Relaxed structures: Ti2PdNiSi4

A uniaxial stress strained Ti2PdNiSi4 along [010]. Positive strain is tensile. Indices refer to the conventional cell of the ordered crystal (Pm). The atoms and the rest of the lattice relaxed, so that the only stress is the imposed one.

Ti2PdNiSi4 (Pm), relaxed in BEEF-vdW (VASP):
{"group": "Pm", "cell": {"a": 5.048, "b": 3.854, "c": 5.712, "beta": 91.82}, "sites": [["Ni", "1a", 0.3753, 0, 0.6523], ["Pd", "1b", 0.858, 0.5, 0.8502], ["Si", "1a", 0.6313, 0, 0.0357], ["Si", "1a", 0.86, 0, 0.5711], ["Si", "1b", 0.1554, 0.5, 0.475], ["Si", "1b", 0.3491, 0.5, 0.9084], ["Ti", "1a", 0.1368, 0, 0.1693], ["Ti", "1b", 0.6341, 0.5, 0.3382]]}

Ti2PdNiSi4 (Pm), relaxed in r2SCAN+rVV10 (our DFT code):
{"group": "Pm", "cell": {"a": 5.01, "b": 3.829, "c": 5.642, "beta": 91.57}, "sites": [["Ni", "1a", 0.3747, 0, 0.6524], ["Pd", "1b", 0.8615, 0.5, 0.8511], ["Si", "1a", 0.6319, 0, 0.029], ["Si", "1a", 0.8568, 0, 0.5744], ["Si", "1b", 0.1549, 0.5, 0.4798], ["Si", "1b", 0.3505, 0.5, 0.9056], ["Ti", "1a", 0.1366, 0, 0.1711], ["Ti", "1b", 0.6332, 0.5, 0.3366]]}

Ti2PdNiSi4 (Pm), relaxed in HSE06 (our DFT code):
{"group": "Pm", "cell": {"a": 5.024, "b": 3.811, "c": 5.657, "beta": 91.22}, "sites": [["Ni", "1a", 0.3701, 0, 0.6554], ["Pd", "1b", 0.8601, 0.5, 0.85], ["Si", "1a", 0.635, 0, 0.0346], ["Si", "1a", 0.8544, 0, 0.5751], ["Si", "1b", 0.1565, 0.5, 0.4741], ["Si", "1b", 0.3499, 0.5, 0.9039], ["Ti", "1a", 0.1392, 0, 0.1677], ["Ti", "1b", 0.6348, 0.5, 0.3392]]}

Ti2PdNiSi4 (Pm), -1.2% uniaxial strain along [010], relaxed in r2SCAN (our DFT code):
{"group": "Pm", "cell": {"a": 5.022, "b": 3.783, "c": 5.738, "beta": 92.36}, "sites": [["Ni", "1a", 0.3847, 0, 0.6509], ["Pd", "1b", 0.858, 0.5, 0.849], ["Si", "1a", 0.6289, 0, 0.0285], ["Si", "1a", 0.8594, 0, 0.5711], ["Si", "1b", 0.1583, 0.5, 0.4834], ["Si", "1b", 0.3443, 0.5, 0.9075], ["Ti", "1a", 0.1336, 0, 0.1771], ["Ti", "1b", 0.6328, 0.5, 0.3326]]}

Ti2PdNiSi4 (Pm), -1.2% uniaxial strain along [010], relaxed in PBEsol (our DFT code):
{"group": "Pm", "cell": {"a": 5.017, "b": 3.806, "c": 5.617, "beta": 91.36}, "sites": [["Ni", "1a", 0.3726, 0, 0.651], ["Pd", "1b", 0.8612, 0.5, 0.8526], ["Si", "1a", 0.6333, 0, 0.0333], ["Si", "1a", 0.8562, 0, 0.5751], ["Si", "1b", 0.1548, 0.5, 0.4756], ["Si", "1b", 0.3505, 0.5, 0.905], ["Ti", "1a", 0.1378, 0, 0.1681], ["Ti", "1b", 0.6337, 0.5, 0.3393]]}

Ti2PdNiSi4 (Pm), -1.2% uniaxial strain along [010], relaxed in BEEF-vdW (VASP):
{"group": "Pm", "cell": {"a": 5.051, "b": 3.809, "c": 5.777, "beta": 92.52}, "sites": [["Ni", "1a", 0.3833, 0, 0.6509], ["Pd", "1b", 0.8544, 0.5, 0.8489], ["Si", "1a", 0.6284, 0, 0.0357], ["Si", "1a", 0.8631, 0, 0.569], ["Si", "1b", 0.1584, 0.5, 0.477], ["Si", "1b", 0.3439, 0.5, 0.9097], ["Ti", "1a", 0.1343, 0, 0.1732], ["Ti", "1b", 0.6342, 0.5, 0.3356]]}

Ti2PdNiSi4 (Pm), -1.2% uniaxial strain along [010], relaxed in r2SCAN+rVV10 (our DFT code):
{"group": "Pm", "cell": {"a": 5.017, "b": 3.782, "c": 5.699, "beta": 92.06}, "sites": [["Ni", "1a", 0.3814, 0, 0.6513], ["Pd", "1b", 0.8595, 0.5, 0.85], ["Si", "1a", 0.63, 0, 0.029], ["Si", "1a", 0.8582, 0, 0.5722], ["Si", "1b", 0.1571, 0.5, 0.4819], ["Si", "1b", 0.3463, 0.5, 0.9068], ["Ti", "1a", 0.1347, 0, 0.1746], ["Ti", "1b", 0.6327, 0.5, 0.3342]]}

Ti2PdNiSi4 (Pm), -1.2% uniaxial strain along [010], relaxed in HSE06 (our DFT code):
{"group": "Pm", "cell": {"a": 5.034, "b": 3.763, "c": 5.71, "beta": 91.61}, "sites": [["Ni", "1a", 0.3754, 0, 0.6549], ["Pd", "1b", 0.8584, 0.5, 0.8491], ["Si", "1a", 0.6336, 0, 0.0342], ["Si", "1a", 0.8559, 0, 0.5729], ["Si", "1b", 0.1583, 0.5, 0.4758], ["Si", "1b", 0.3464, 0.5, 0.9056], ["Ti", "1a", 0.1377, 0, 0.1705], ["Ti", "1b", 0.6343, 0.5, 0.337]]}

Ti2PdNiSi4 (Pm), -2.4% uniaxial strain along [010], relaxed in r2SCAN (our DFT code):
{"group": "Pm", "cell": {"a": 4.996, "b": 3.737, "c": 5.875, "beta": 94.61}, "sites": [["Ni", "1a", 0.4053, 0, 0.6453], ["Pd", "1b", 0.8457, 0.5, 0.8464], ["Si", "1a", 0.619, 0, 0.0296], ["Si", "1a", 0.8708, 0, 0.5692], ["Si", "1b", 0.1674, 0.5, 0.4866], ["Si", "1b", 0.3306, 0.5, 0.9089], ["Ti", "1a", 0.1262, 0, 0.1876], ["Ti", "1b", 0.635, 0.5, 0.3264]]}

Ti2PdNiSi4 (Pm), -2.4% uniaxial strain along [010], relaxed in PBEsol (our DFT code):
{"group": "Pm", "cell": {"a": 5.027, "b": 3.76, "c": 5.669, "beta": 91.69}, "sites": [["Ni", "1a", 0.3775, 0, 0.6504], ["Pd", "1b", 0.8598, 0.5, 0.8519], ["Si", "1a", 0.6319, 0, 0.0331], ["Si", "1a", 0.857, 0, 0.5733], ["Si", "1b", 0.1568, 0.5, 0.4771], ["Si", "1b", 0.347, 0.5, 0.9061], ["Ti", "1a", 0.1364, 0, 0.1707], ["Ti", "1b", 0.6335, 0.5, 0.3373]]}

Ti2PdNiSi4 (Pm), -2.4% uniaxial strain along [010], relaxed in BEEF-vdW (VASP):
{"group": "Pm", "cell": {"a": 5.008, "b": 3.763, "c": 5.968, "beta": 96.33}, "sites": [["Ni", "1a", 0.4114, 0, 0.6415], ["Pd", "1b", 0.8313, 0.5, 0.8485], ["Si", "1a", 0.6098, 0, 0.0372], ["Si", "1a", 0.8861, 0, 0.5723], ["Si", "1b", 0.1758, 0.5, 0.4774], ["Si", "1b", 0.3208, 0.5, 0.9099], ["Ti", "1a", 0.1229, 0, 0.1847], ["Ti", "1b", 0.6421, 0.5, 0.3284]]}

Ti2PdNiSi4 (Pm), -2.4% uniaxial strain along [010], relaxed in r2SCAN+rVV10 (our DFT code):
{"group": "Pm", "cell": {"a": 4.997, "b": 3.736, "c": 5.822, "beta": 94.02}, "sites": [["Ni", "1a", 0.4007, 0, 0.6463], ["Pd", "1b", 0.8489, 0.5, 0.8473], ["Si", "1a", 0.6218, 0, 0.0296], ["Si", "1a", 0.8679, 0, 0.5697], ["Si", "1b", 0.1647, 0.5, 0.4857], ["Si", "1b", 0.3339, 0.5, 0.9086], ["Ti", "1a", 0.1279, 0, 0.1846], ["Ti", "1b", 0.6341, 0.5, 0.3282]]}

Ti2PdNiSi4 (Pm), -2.4% uniaxial strain along [010], relaxed in HSE06 (our DFT code):
{"group": "Pm", "cell": {"a": 4.995, "b": 3.717, "c": 5.879, "beta": 95.01}, "sites": [["Ni", "1a", 0.4033, 0, 0.646], ["Pd", "1b", 0.8399, 0.5, 0.8479], ["Si", "1a", 0.6187, 0, 0.0345], ["Si", "1a", 0.8743, 0, 0.5725], ["Si", "1b", 0.1716, 0.5, 0.4794], ["Si", "1b", 0.3267, 0.5, 0.9071], ["Ti", "1a", 0.1269, 0, 0.1839], ["Ti", "1b", 0.6385, 0.5, 0.3288]]}

Ti2PdNiSi4 (Pm), -3.6% uniaxial strain along [010], relaxed in r2SCAN (our DFT code):
{"group": "Pm", "cell": {"a": 4.973, "b": 3.691, "c": 6.007, "beta": 96.83}, "sites": [["Ni", "1a", 0.4165, 0, 0.6413], ["Pd", "1b", 0.8302, 0.5, 0.8483], ["Si", "1a", 0.6068, 0, 0.0329], ["Si", "1a", 0.887, 0, 0.5746], ["Si", "1b", 0.1804, 0.5, 0.4812], ["Si", "1b", 0.3161, 0.5, 0.9068], ["Ti", "1a", 0.1207, 0, 0.1902], ["Ti", "1b", 0.6423, 0.5, 0.3246]]}

Ti2PdNiSi4 (Pm), -3.6% uniaxial strain along [010], relaxed in PBEsol (our DFT code):
{"group": "Pm", "cell": {"a": 4.953, "b": 3.713, "c": 5.926, "beta": 97.16}, "sites": [["Ni", "1a", 0.4157, 0, 0.639], ["Pd", "1b", 0.8243, 0.5, 0.8501], ["Si", "1a", 0.6067, 0, 0.0361], ["Si", "1a", 0.8916, 0, 0.5794], ["Si", "1b", 0.1824, 0.5, 0.4752], ["Si", "1b", 0.3128, 0.5, 0.9076], ["Ti", "1a", 0.1208, 0, 0.1854], ["Ti", "1b", 0.6457, 0.5, 0.3272]]}

Ti2PdNiSi4 (Pm), -3.6% uniaxial strain along [010], relaxed in BEEF-vdW (VASP):
{"group": "Pm", "cell": {"a": 5.008, "b": 3.716, "c": 6.051, "beta": 97.33}, "sites": [["Ni", "1a", 0.4175, 0, 0.6399], ["Pd", "1b", 0.8246, 0.5, 0.8496], ["Si", "1a", 0.6034, 0, 0.0384], ["Si", "1a", 0.8937, 0, 0.5753], ["Si", "1b", 0.1821, 0.5, 0.475], ["Si", "1b", 0.3132, 0.5, 0.9083], ["Ti", "1a", 0.1201, 0, 0.1858], ["Ti", "1b", 0.6454, 0.5, 0.3278]]}

Ti2PdNiSi4 (Pm), -3.6% uniaxial strain along [010], relaxed in r2SCAN+rVV10 (our DFT code):
{"group": "Pm", "cell": {"a": 4.962, "b": 3.69, "c": 5.98, "beta": 96.84}, "sites": [["Ni", "1a", 0.4167, 0, 0.6409], ["Pd", "1b", 0.8297, 0.5, 0.8484], ["Si", "1a", 0.6069, 0, 0.0332], ["Si", "1a", 0.8876, 0, 0.5753], ["Si", "1b", 0.1801, 0.5, 0.4808], ["Si", "1b", 0.316, 0.5, 0.907], ["Ti", "1a", 0.1207, 0, 0.1893], ["Ti", "1b", 0.6424, 0.5, 0.3251]]}

Ti2PdNiSi4 (Pm), -3.6% uniaxial strain along [010], relaxed in HSE06 (our DFT code):
{"group": "Pm", "cell": {"a": 4.975, "b": 3.672, "c": 6.001, "beta": 96.92}, "sites": [["Ni", "1a", 0.4133, 0, 0.6422], ["Pd", "1b", 0.8274, 0.5, 0.8496], ["Si", "1a", 0.6078, 0, 0.0365], ["Si", "1a", 0.8882, 0, 0.5772], ["Si", "1b", 0.1828, 0.5, 0.476], ["Si", "1b", 0.3141, 0.5, 0.9054], ["Ti", "1a", 0.1215, 0, 0.1868], ["Ti", "1b", 0.6448, 0.5, 0.3263]]}

Ti2PdNiSi4 (Pm), -3.6% uniaxial strain along [010], other dimensions held, relaxed in r2SCAN (our DFT code):
{"group": "Pm", "cell": {"a": 5.02, "b": 3.691, "c": 5.669, "beta": 91.6}, "sites": [["Ni", "1a", 0.3852, 0, 0.6501], ["Pd", "1b", 0.8621, 0.5, 0.8511], ["Si", "1a", 0.6288, 0, 0.0295], ["Si", "1a", 0.8568, 0, 0.5702], ["Si", "1b", 0.1571, 0.5, 0.4828], ["Si", "1b", 0.3456, 0.5, 0.9069], ["Ti", "1a", 0.1337, 0, 0.1753], ["Ti", "1b", 0.6306, 0.5, 0.3341]]}

Ti2PdNiSi4 (Pm), -3.6% uniaxial strain along [010], other dimensions held, relaxed in PBEsol (our DFT code):
{"group": "Pm", "cell": {"a": 5.006, "b": 3.713, "c": 5.573, "beta": 91.25}, "sites": [["Ni", "1a", 0.3758, 0, 0.6494], ["Pd", "1b", 0.863, 0.5, 0.8538], ["Si", "1a", 0.6321, 0, 0.0343], ["Si", "1a", 0.8558, 0, 0.5733], ["Si", "1b", 0.1549, 0.5, 0.4758], ["Si", "1b", 0.3497, 0.5, 0.9053], ["Ti", "1a", 0.1368, 0, 0.1686], ["Ti", "1b", 0.6318, 0.5, 0.3395]]}

Ti2PdNiSi4 (Pm), -3.6% uniaxial strain along [010], other dimensions held, relaxed in BEEF-vdW (VASP):
{"group": "Pm", "cell": {"a": 5.048, "b": 3.716, "c": 5.709, "beta": 91.74}, "sites": [["Ni", "1a", 0.3839, 0, 0.65], ["Pd", "1b", 0.8589, 0.5, 0.8508], ["Si", "1a", 0.6282, 0, 0.0361], ["Si", "1a", 0.8604, 0, 0.568], ["Si", "1b", 0.1571, 0.5, 0.4771], ["Si", "1b", 0.3454, 0.5, 0.909], ["Ti", "1a", 0.1342, 0, 0.1721], ["Ti", "1b", 0.6319, 0.5, 0.3368]]}

Ti2PdNiSi4 (Pm), -3.6% uniaxial strain along [010], other dimensions held, relaxed in r2SCAN+rVV10 (our DFT code):
{"group": "Pm", "cell": {"a": 5.01, "b": 3.69, "c": 5.644, "beta": 91.6}, "sites": [["Ni", "1a", 0.3839, 0, 0.6498], ["Pd", "1b", 0.8623, 0.5, 0.8517], ["Si", "1a", 0.6292, 0, 0.03], ["Si", "1a", 0.8569, 0, 0.5709], ["Si", "1b", 0.1566, 0.5, 0.4818], ["Si", "1b", 0.3464, 0.5, 0.9065], ["Ti", "1a", 0.134, 0, 0.1741], ["Ti", "1b", 0.6307, 0.5, 0.335]]}

Ti2PdNiSi4 (Pm), -3.6% uniaxial strain along [010], other dimensions held, relaxed in HSE06 (our DFT code):
{"group": "Pm", "cell": {"a": 5.023, "b": 3.672, "c": 5.664, "beta": 91.3}, "sites": [["Ni", "1a", 0.3808, 0, 0.6532], ["Pd", "1b", 0.861, 0.5, 0.8499], ["Si", "1a", 0.6318, 0, 0.0344], ["Si", "1a", 0.8553, 0, 0.5707], ["Si", "1b", 0.1579, 0.5, 0.4771], ["Si", "1b", 0.3456, 0.5, 0.9061], ["Ti", "1a", 0.1359, 0, 0.1718], ["Ti", "1b", 0.6317, 0.5, 0.3366]]}
